Relaxed structures: Pb2SSe

Biaxial strain was applied to a sheet of Pb2SSe in its plane. Positive strain is tensile. Only the atoms relaxed in the strained cells.

A sheet of Pb2SSe, -1.6% biaxial strain in its plane, relaxed in PBEsol (GPAW):
4
Lattice="4.181 0 0 0 4.188 0 0 0 15.9576" pbc="T T F"
Pb 0 0.795 6.558
Se 2.09 2.89 6.593
S 0 0.796 9.238
Pb 2.09 2.889 9.376

A sheet of Pb2SSe, -1.6% biaxial strain in its plane, relaxed in LDA (Quantum ESPRESSO):
4
Lattice="4.1398 0 0 0 4.1365 0 0 0 15.9576" pbc="T T F"
Pb 0 0.786 6.552
Se 2.07 2.854 6.616
S 0 0.786 9.217
Pb 2.07 2.854 9.38

A sheet of Pb2SSe, -1.6% biaxial strain in its plane, relaxed in r2SCAN (VASP):
4
Lattice="4.2206 0 0 0 4.257 0 0 0 15.9576" pbc="T T F"
Pb 0 0.808 6.528
Se 2.11 2.937 6.614
S 0 0.808 9.222
Pb 2.11 2.937 9.402

A sheet of Pb2SSe, -0.8% biaxial strain in its plane, relaxed in PBEsol (GPAW):
4
Lattice="4.215 0 0 0 4.222 0 0 0 15.9576" pbc="T T F"
Pb 0 0.802 6.573
Se 2.107 2.916 6.583
S 0 0.806 9.247
Pb 2.107 2.905 9.362

A sheet of Pb2SSe, -0.8% biaxial strain in its plane, relaxed in LDA (Quantum ESPRESSO):
4
Lattice="4.1735 0 0 0 4.1701 0 0 0 15.9576" pbc="T T F"
Pb 0 0.793 6.572
Se 2.087 2.879 6.601
S 0 0.794 9.231
Pb 2.087 2.872 9.361

A sheet of Pb2SSe, -0.8% biaxial strain in its plane, relaxed in r2SCAN (VASP):
4
Lattice="4.2549 0 0 0 4.2916 0 0 0 15.9576" pbc="T T F"
Pb 0 0.82 6.539
Se 2.127 2.995 6.608
S 0 0.867 9.226
Pb 2.127 2.87 9.392

A sheet of Pb2SSe, +0.8% biaxial strain in its plane, relaxed in PBEsol (GPAW):
4
Lattice="4.2829 0 0 0 4.2901 0 0 0 15.9576" pbc="T T F"
Pb 0 0.813 6.59
Se 2.141 3.005 6.578
S 0 0.884 9.252
Pb 2.141 2.848 9.346

A sheet of Pb2SSe, +0.8% biaxial strain in its plane, relaxed in LDA (Quantum ESPRESSO):
4
Lattice="4.2408 0 0 0 4.2374 0 0 0 15.9576" pbc="T T F"
Pb 0 0.805 6.594
Se 2.12 2.95 6.59
S 0 0.844 9.241
Pb 2.12 2.858 9.34

A sheet of Pb2SSe, +0.8% biaxial strain in its plane, relaxed in r2SCAN (VASP):
4
Lattice="4.3235 0 0 0 4.3608 0 0 0 15.9576" pbc="T T F"
Pb 0 0.819 6.555
Se 2.162 3.075 6.603
S 0 0.93 9.23
Pb 2.162 2.85 9.377

A sheet of Pb2SSe, +1.6% biaxial strain in its plane, relaxed in PBEsol (GPAW):
4
Lattice="4.3169 0 0 0 4.3242 0 0 0 15.9576" pbc="T T F"
Pb 0 0.811 6.595
Se 2.158 3.044 6.578
S 0 0.913 9.251
Pb 2.158 2.841 9.34

A sheet of Pb2SSe, +1.6% biaxial strain in its plane, relaxed in LDA (Quantum ESPRESSO):
4
Lattice="4.2744 0 0 0 4.271 0 0 0 15.9576" pbc="T T F"
Pb 0 0.806 6.6
Se 2.137 2.998 6.59
S 0 0.884 9.241
Pb 2.137 2.828 9.334

A sheet of Pb2SSe, +1.6% biaxial strain in its plane, relaxed in r2SCAN (VASP):
4
Lattice="4.3578 0 0 0 4.3954 0 0 0 15.9576" pbc="T T F"
Pb 0 0.81 6.561
Se 2.179 3.116 6.603
S 0 0.959 9.229
Pb 2.179 2.849 9.371
